HfTiB4 (Immm)

HfTiB4 was derived from TiB2 (P6/mmm) by replacing 50% of the Ti by Hf in an ordered pattern.

How was it computed?
The geometry is from PBE (VASP, 520 eV cutoff) under symmetry constraints. Values from the machine-learned potential PET-OMAD-S follow a separate relaxation.

Computing times, on virtual CPUs of a shared server
Method | k-points | One run
PBE (VASP) | 13×13×13 | 2.2 min on 1 CPU
r2SCAN (VASP) | 13×13×13 | 3.2 min on 2 CPUs
PET-OMAD-S | n/a | under 1 s on 1 CPU
One run is the wall time to compute the 6-atom cell from scratch, at fixed geometry with those k-points, plus any analysis of its bands, orbitals and charges, which differs between methods.

The plasma energy is the unscreened one, from the bands' slopes on the Fermi surface, which was sampled on a fine grid of its own, and not on the k-mesh. It is not the plasmon's energy, which is shifted by transitions between bands. Among metals that have been measured, Drude fits to optical data mostly come within 10% of such values for simple and noble metals. They are up to about 40% lower for transition metals and their compounds, and lower still for strongly correlated ones. The mean over directions is a root mean square. Spin-orbit coupling can matter with Hf: in tests on metals with 5d elements, it lowered the plasma energy by 5% typically and 17% at most. The product ρλ of resistivity and mean free path follows from the Fermi surface alone, which was sampled on a fine grid of its own, and not on the k-mesh. It assumes one mean free path λ for all electrons, and gives neither ρ nor λ by itself. The smaller it is, the less resistivity a thin film's or wire's surfaces add. As a guide to real films it is rough: among metals that have been measured, fits to resistivity against thickness match it for some, and are larger for most, at times tenfold. The mean over directions is a harmonic one. Spin-orbit coupling can matter with Hf: in tests on W and Pt, it raised ρλ by 10 to 25%.

Where are the atoms?
data_HfTiB4
_symmetry_space_group_name_H-M 'Immm'
_symmetry_Int_Tables_number 71
_cell_length_a 3.093
_cell_length_b 5.352
_cell_length_c 6.753
_cell_angle_alpha 90
_cell_angle_beta 90
_cell_angle_gamma 90
loop_
_atom_site_label
_atom_site_fract_x
_atom_site_fract_y
_atom_site_fract_z
B1 0 0.3335 0.2482
Hf1 0 0 0
Ti1 0 0 0.5

What is known of its stability?
At 0 K, PBE finds no imaginary vibration at the zone centre. Its PBE energy of mixing from TiB2 and HfB2 in the P6/mmm structure is +27 meV/atom.

What does the calculation predict?
Property | PBE | PET-OMAD-S
Formation energy (eV/atom) | −1.014 | −1.064
Volume per atom (Å³) | 9.32 | 9.12
Drude plasma energy (mean over directions), in eV | 4.03 | n/a
Resistivity times mean free path, ρλ (mean over directions), in 10⁻¹⁶ Ω m² | 22.3 | n/a

It has no band gap in PBE, and the states at the Fermi level are mainly Ti d and Hf d.

What has been measured?
The measured lattice constant a is 3.085 Å (quoted by Chang, 1966; on samples of about this composition whose sites are disordered), while PBE gives 3.092 Å for the parent's cell size. The measured lattice constant c is 3.368 Å (quoted by Chang, 1966; on samples of about this composition whose sites are disordered), while PBE gives 3.377 Å for the parent's cell size.